Relaxed structures: TaAu3

In TaAu3, every Au atom was replaced by Fe, Ir or Pt. Each began in the structure of TaAu3, and the atoms and the lattice relaxed within its symmetry.

TaAu3 (Pmmn), relaxed in PBEsol (our DFT code):
{"group": "Pmmn", "origin": 2, "cell": {"a": 4.686, "b": 6.03, "c": 4.783}, "sites": [["Au", "2b", 0.25, 0.75, 0.155], ["Au", "4e", 0.25, 0.0008, 0.6702], ["Ta", "2a", 0.25, 0.25, 0.1746]]}

TaAu3 (Pmmn), relaxed in OFR2 (VASP):
{"group": "Pmmn", "origin": 2, "cell": {"a": 4.692, "b": 6.048, "c": 4.784}, "sites": [["Au", "2b", 0.25, 0.75, 0.1533], ["Au", "4e", 0.25, 0.0013, 0.6699], ["Ta", "2a", 0.25, 0.25, 0.1753]]}

TaFe3 (Fm-3m), spin-polarized, relaxed in PBEsol (our DFT code):
{"group": "Fm-3m", "cell": {"a": 5.818}, "sites": [["Fe", "4b", 0, 0, 0.5], ["Fe", "8c", 0.25, 0.25, 0.25], ["Ta", "4a", 0, 0, 0]]}

TaFe3 (started in Fm-3m), spin-polarized, relaxed in OFR2 (VASP):
{"group": "I4/mmm", "cell": {"a": 4.122, "c": 5.839}, "sites": [["Fe", "2b", 0, 0, 0.5], ["Fe", "4d", 0, 0.5, 0.25], ["Ta", "2a", 0, 0, 0]]}

TaIr3 (Pmmn), relaxed in r2SCAN (VASP):
{"group": "Pmmn", "origin": 2, "cell": {"a": 4.441, "b": 5.561, "c": 4.843}, "sites": [["Ir", "2b", 0.25, 0.75, 0.1746], ["Ir", "4e", 0.25, 0.0029, 0.6684], ["Ta", "2a", 0.25, 0.25, 0.1657]]}

TaIr3 (Pmmn), relaxed in OFR2 (VASP):
{"group": "Pmmn", "origin": 2, "cell": {"a": 4.424, "b": 5.54, "c": 4.825}, "sites": [["Ir", "2b", 0.25, 0.75, 0.1744], ["Ir", "4e", 0.25, 0.0029, 0.6682], ["Ta", "2a", 0.25, 0.25, 0.1657]]}

TaIr3 (Pmmn), relaxed in HSE06 (our DFT code):
{"group": "Pmmn", "origin": 2, "cell": {"a": 4.412, "b": 5.533, "c": 4.82}, "sites": [["Ir", "2b", 0.25, 0.75, 0.1751], ["Ir", "4e", 0.25, 0.0035, 0.669], ["Ta", "2a", 0.25, 0.25, 0.1661]]}

TaPt3 (Pmmn), relaxed in PBEsol (our DFT code):
{"group": "Pmmn", "origin": 2, "cell": {"a": 4.556, "b": 5.541, "c": 4.871}, "sites": [["Pt", "2b", 0.25, 0.75, 0.1596], ["Pt", "4e", 0.25, 0.0001, 0.6659], ["Ta", "2a", 0.25, 0.25, 0.1602]]}

TaPt3 (Pmmn), relaxed in OFR2 (VASP):
{"group": "Pmmn", "origin": 2, "cell": {"a": 4.566, "b": 5.549, "c": 4.876}, "sites": [["Pt", "2b", 0.25, 0.75, 0.1588], ["Pt", "4e", 0.25, 0.5, 0.666], ["Ta", "2a", 0.25, 0.25, 0.16]]}

TaPt3 (Pmmn), relaxed in HSE06 (our DFT code):
{"group": "Pmmn", "origin": 2, "cell": {"a": 4.578, "b": 5.543, "c": 4.88}, "sites": [["Pt", "2b", 0.25, 0.75, 0.1579], ["Pt", "4e", 0.25, 0.5002, 0.6658], ["Ta", "2a", 0.25, 0.25, 0.159]]}

TaPt3 (Pmmn), held on the lattice of TaAu3, relaxed in PBEsol (our DFT code):
{"group": "Pmmn", "origin": 2, "cell": {"a": 4.686, "b": 6.031, "c": 4.783}, "sites": [["Pt", "2b", 0.25, 0.75, 0.161], ["Pt", "4e", 0.25, 0.0007, 0.6709], ["Ta", "2a", 0.25, 0.25, 0.1625]]}

TaPt3 (Pmmn), held on the lattice of TaAu3, relaxed in r2SCAN (VASP):
{"group": "Pmmn", "origin": 2, "cell": {"a": 4.722, "b": 6.086, "c": 4.81}, "sites": [["Pt", "2b", 0.25, 0.75, 0.1576], ["Pt", "4e", 0.25, 0.0022, 0.6703], ["Ta", "2a", 0.25, 0.25, 0.1603]]}

TaPt3 (Pmmn), held on the lattice of TaAu3, relaxed in OFR2 (VASP):
{"group": "Pmmn", "origin": 2, "cell": {"a": 4.692, "b": 6.048, "c": 4.784}, "sites": [["Pt", "2b", 0.25, 0.75, 0.1593], ["Pt", "4e", 0.25, 0.0009, 0.6707], ["Ta", "2a", 0.25, 0.25, 0.1618]]}

TaPt3 (Pmmn), held on the lattice of TaAu3, relaxed in HSE06 (our DFT code):
{"group": "Pmmn", "origin": 2, "cell": {"a": 4.719, "b": 6.071, "c": 4.794}, "sites": [["Pt", "2b", 0.25, 0.75, 0.1563], ["Pt", "4e", 0.25, 0.0026, 0.6699], ["Ta", "2a", 0.25, 0.25, 0.1575]]}
